Relaxed structures: LaOCl

Films of LaOCl were cut with (100) or (101) faces. Each has the bulk's composition, and bare surfaces. The in-plane lattice was held at the bulk's, and all atoms relaxed.

The (100) surface of LaOCl (P4/nmm), 12.4 Å film, relaxed in r2SCAN:
18
Lattice="4.1183 0 0 0 6.9498 0 0 0 23.3309" pbc="T T F"
Cl 0 2.511 6.484
O 2.059 6.498 6.574
La 0 5.511 6.749
La 2.059 1.106 8.432
O 0 6.856 8.57
Cl 2.059 4.262 8.726
Cl 0 2.499 10.633
O 2.059 6.936 10.606
La 0 5.713 10.723
La 2.059 1.237 12.608
O 0 0.014 12.725
Cl 2.059 4.451 12.697
Cl 0 2.688 14.605
O 2.059 0.094 14.761
La 0 5.844 14.899
La 2.059 1.439 16.582
O 0 0.452 16.757
Cl 2.059 4.439 16.847

The (100) surface of LaOCl (P4/nmm), 12.4 Å film, relaxed in PBE:
18
Lattice="4.1324 0 0 0 6.9949 0 0 0 23.3309" pbc="T T F"
Cl 0 2.52 6.454
O 2.066 6.499 6.559
La 0 5.506 6.749
La 2.066 1.078 8.403
O 0 6.881 8.557
Cl 2.066 4.26 8.72
Cl 0 2.513 10.64
O 2.066 6.975 10.6
La 0 5.751 10.732
La 2.066 1.244 12.599
O 0 0.02 12.731
Cl 2.066 4.482 12.691
Cl 0 2.735 14.611
O 2.066 0.114 14.774
La 0 5.917 14.928
La 2.066 1.489 16.582
O 0 0.495 16.772
Cl 2.066 4.475 16.877

The (101) surface of LaOCl (P4/nmm), 14.2 Å film, relaxed in r2SCAN:
24
Lattice="8.0784 0 0 0 4.1183 0 0 0 26.6864" pbc="T T F"
Cl 3.254 0 5.742
La 5.197 2.059 6.577
O 6.002 0 7.202
Cl 0.143 2.059 8.582
O 4.833 2.059 8.821
La 6.047 0 9.468
La 2.792 2.059 10.1
O 3.824 0 10.605
Cl 0.617 0 11.278
Cl 6.051 2.059 11.962
O 2.837 2.059 12.441
La 3.901 0 13.037
La 0.761 2.059 13.65
O 1.824 0 14.245
Cl 6.69 0 14.724
Cl 4.044 2.059 15.408
O 0.837 2.059 16.081
La 1.87 0 16.586
La 6.693 2.059 17.219
O 7.908 0 17.865
Cl 4.518 0 18.105
O 6.738 2.059 19.484
La 7.543 0 20.109
Cl 1.408 2.059 20.945

The (101) surface of LaOCl (P4/nmm), 14.2 Å film, relaxed in PBE:
24
Lattice="8.1243 0 0 0 4.1324 0 0 0 26.6864" pbc="T T F"
Cl 3.355 0 5.456
La 5.167 2.066 6.505
O 5.977 0 7.152
Cl 0.12 2.066 8.568
O 4.789 2.066 8.764
La 6.021 0 9.411
La 2.77 2.066 10.101
O 3.81 0 10.584
Cl 0.589 0 11.279
Cl 6.057 2.066 11.943
O 2.842 2.066 12.439
La 3.917 0 13.026
La 0.771 2.066 13.661
O 1.847 0 14.247
Cl 6.755 0 14.744
Cl 4.1 2.066 15.407
O 0.878 2.066 16.102
La 1.918 0 16.585
La 6.792 2.066 17.275
O 8.023 0 17.923
Cl 4.569 0 18.119
O 6.836 2.066 19.535
La 7.646 0 20.181
Cl 1.333 2.066 21.23
